Relaxed structures: Ta2Nb3N5

Biaxial strain was applied to Ta2Nb3N5 in the (0001) plane. Positive strain is tensile. The atoms and the rest of the lattice relaxed, so that the only stress is the imposed one.

Ta2Nb3N5 (P-6m2), -2.4% biaxial strain in the (0001) plane, relaxed in PBEsol (VASP):
{"group": "P-6m2", "cell": {"a": 2.86, "c": 14.456}, "sites": [["N", "1c", "1/3", "2/3", 0], ["N", "2h", "1/3", "2/3", 0.1998], ["N", "2h", "1/3", "2/3", 0.4001], ["Nb", "1f", "2/3", "1/3", 0.5], ["Nb", "2i", "2/3", "1/3", 0.3004], ["Ta", "2i", "2/3", "1/3", 0.1003]]}

Ta2Nb3N5 (P-6m2), -1.2% biaxial strain in the (0001) plane, relaxed in PBEsol (VASP):
{"group": "P-6m2", "cell": {"a": 2.895, "c": 14.384}, "sites": [["N", "1c", "1/3", "2/3", 0], ["N", "2h", "1/3", "2/3", 0.1998], ["N", "2h", "1/3", "2/3", 0.4001], ["Nb", "1f", "2/3", "1/3", 0.5], ["Nb", "2i", "2/3", "1/3", 0.3004], ["Ta", "2i", "2/3", "1/3", 0.1003]]}

Ta2Nb3N5 (P-6m2), +1.2% biaxial strain in the (0001) plane, relaxed in PBEsol (VASP):
{"group": "P-6m2", "cell": {"a": 2.966, "c": 14.255}, "sites": [["N", "1c", "1/3", "2/3", 0], ["N", "2h", "1/3", "2/3", 0.1997], ["N", "2h", "1/3", "2/3", 0.4001], ["Nb", "1f", "2/3", "1/3", 0.5], ["Nb", "2i", "2/3", "1/3", 0.3004], ["Ta", "2i", "2/3", "1/3", 0.1003]]}

Ta2Nb3N5 (P-6m2), +2.4% biaxial strain in the (0001) plane, relaxed in PBEsol (VASP):
{"group": "P-6m2", "cell": {"a": 3.001, "c": 14.198}, "sites": [["N", "1c", "1/3", "2/3", 0], ["N", "2h", "1/3", "2/3", 0.1996], ["N", "2h", "1/3", "2/3", 0.4001], ["Nb", "1f", "2/3", "1/3", 0.5], ["Nb", "2i", "2/3", "1/3", 0.3004], ["Ta", "2i", "2/3", "1/3", 0.1003]]}

Ta2Nb3N5 (P-6m2), +2.4% biaxial strain in the (0001) plane, other dimensions held, relaxed in PBEsol (VASP):
{"group": "P-6m2", "cell": {"a": 3.001, "c": 14.317}, "sites": [["N", "1c", "1/3", "2/3", 0], ["N", "2h", "1/3", "2/3", 0.1996], ["N", "2h", "1/3", "2/3", 0.4001], ["Nb", "1f", "2/3", "1/3", 0.5], ["Nb", "2i", "2/3", "1/3", 0.3004], ["Ta", "2i", "2/3", "1/3", 0.1003]]}
